Relaxed structures: CdSb6S8I4

One point defect at a time was put into CdSb6S8I4: Sb vacancy (site 2 of 3); Sb vacancy (site 3 of 3); S interstitial. The perfect cell has 38 atoms. Its lattice was held, and the atoms relaxed.

A neutral Sb vacancy (site 2 of 3) in CdSb6S8I4 (P-1), 38-atom cell, relaxed in PBEsol:
37
Lattice="4.451 0.5526 -7.5927 -1.5848 -8.6896 0.0481 -11.8062 -0.3941 -8.3834" pbc="T T T"
S -5.557 -0.199 -14.024
S -7.296 -3.056 -12.605
I -9.103 -6.081 -12.183
Sb -7.316 -0.454 -12.249
I -3.2 -2.409 -11.951
S -5.27 -4.732 -10.98
S -11.476 -8.505 -10.283
S -6.195 -8.115 -10.244
S -4.105 -8.015 -9.998
Sb -11.602 -5.989 -9.89
Sb -7.035 -5.742 -9.604
Sb -3.59 -5.496 -9.375
Sb 0.962 -5.334 -9.254
I -7.706 -2.506 -8.923
S -11.709 -3.1 -8.557
Cd -11.714 -0.389 -8.417
S -3.444 -2.683 -8.161
I 0.448 -1.898 -8.245
Cd -3.662 0.068 -7.756
I -9.66 -6.564 -7.566
S -5.417 -5.883 -7.635
S 2.753 -5.411 -7.44
I -1.245 -6.154 -7.065
Sb -9.871 -3.271 -6.771
Sb -5.549 -3.003 -6.573
Sb -1.828 -2.918 -6.235
S -5.63 -0.481 -6.172
Sb 2.696 -2.473 -6.045
S -2.109 -0.385 -5.702
S 2.699 0.061 -5.613
S -3.869 -3.307 -4.666
Sb -4.091 -0.693 -4.185
I -5.763 -6.362 -4.129
Sb -1.399 -8.09 -3.753
I 0.411 -2.432 -3.668
S -1.627 -5.471 -3.387
S -3.244 -8.388 -2.006

A neutral Sb vacancy (site 3 of 3) in CdSb6S8I4 (P-1), 38-atom cell, relaxed in PBEsol (doubtful: this method may have relaxed the cell to another structure than the given one):
37
Lattice="4.451 0.5526 -7.5927 -1.5848 -8.6896 0.0481 -11.8062 -0.3941 -8.3834" pbc="T T T"
S -5.495 -0.173 -13.772
S -7.275 -3.107 -12.57
I -9.334 -6.173 -12.354
Sb -7.437 -0.456 -12.1
S -5.211 -5.968 -11.871
Sb -5 -8.364 -11.608
I -3.607 -2.676 -11.61
S -11.527 -8.524 -10.289
Sb -11.622 -6.004 -10.056
S -6.933 -8.291 -9.961
Sb -6.856 -5.762 -9.882
S -1.782 0.008 -9.903
Sb 0.906 -5.294 -9.278
I -7.563 -2.356 -8.726
S -11.605 -2.99 -8.52
Cd -13.307 -9.008 -8.309
I 0.583 -1.908 -8.282
Cd -5.047 -8.257 -7.868
I -9.524 -6.452 -7.876
S -5.422 -5.777 -7.923
S -3.753 -2.264 -7.948
S 2.788 -5.396 -7.513
I -1.079 -5.886 -7.163
Sb -9.843 -3.286 -6.695
Sb -5.555 -2.971 -6.385
Sb -1.922 -2.591 -6.177
Sb 2.749 -2.487 -6.076
S -5.865 -0.418 -5.806
S -2.123 -0.09 -5.752
S 2.725 0.023 -5.663
S -3.778 -3.063 -4.478
I -5.737 -6.133 -4.046
Sb -4.037 -0.405 -3.918
Sb -1.45 -8.103 -3.815
I 0.36 -2.498 -3.736
S -1.655 -5.563 -3.574
S -3.257 -8.352 -2.023

A neutral S interstitial in CdSb6S8I4 (P-1), 38-atom cell, relaxed in PBEsol (doubtful: this method may have relaxed the cell to another structure than the given one):
39
Lattice="4.451 0.5526 -7.5927 -1.5848 -8.6896 0.0481 -11.8062 -0.3941 -8.3834" pbc="T T T"
Sb -5.547 -2.697 -14.14
S -5.75 -0.167 -13.821
S -7.442 -3.017 -12.392
I -9.362 -6.068 -12.173
Sb -7.569 -0.404 -12.053
Sb -5.06 -7.959 -11.817
I -3.32 -2.33 -11.751
S -5.332 -5.38 -11.386
S -11.574 -8.485 -10.087
S -6.861 -8.358 -10.064
S -3.333 -8.025 -9.981
Sb -11.68 -5.971 -9.764
Sb -7.198 -5.876 -9.651
Sb -3.533 -5.5 -9.541
Sb 0.918 -5.234 -9.249
S -4.46 -2.935 -8.743
I -7.854 -2.515 -8.711
S -2.475 -2.352 -8.5
S -11.772 -3.083 -8.362
I 0.753 -1.852 -8.372
Cd -3.423 0.089 -7.979
S -5.376 -6.028 -7.842
Cd 2.775 -8.096 -7.458
I -9.478 -6.592 -7.509
S 2.621 -5.382 -7.359
I -1.424 -6.01 -7.132
Sb -5.626 -3.085 -6.5
S -5.399 -0.562 -6.251
Sb -1.453 -2.807 -6.196
Sb 2.616 -2.466 -5.891
S -1.83 -0.282 -5.81
S 2.533 0.057 -5.582
S -3.594 -3.287 -4.935
I -5.562 -6.313 -4.329
Sb -3.798 -0.632 -4.268
Sb -1.423 -8.046 -3.649
I 0.402 -2.34 -3.4
S -1.587 -5.4 -3.295
S -3.327 -8.301 -1.965
